Relaxed structures: PbLaFe2O6

In PbLaFe2O6, every Fe atom was replaced by Al or Ti. Each began in the structure of PbLaFe2O6, and the atoms and the lattice relaxed within its symmetry.

PbLaTi2O6 (R32), held on the lattice of PbLaFe2O6, relaxed in PBEsol:
{"group": "R32", "cell": {"a": 5.406, "c": 13.179}, "sites": [["La", "3b", 0, 0, 0.5], ["O", "9d", 0, 0.4612, 0], ["O", "9e", 0, 0.5489, 0.5], ["Pb", "3a", 0, 0, 0], ["Ti", "6c", 0, 0, 0.2501]]}
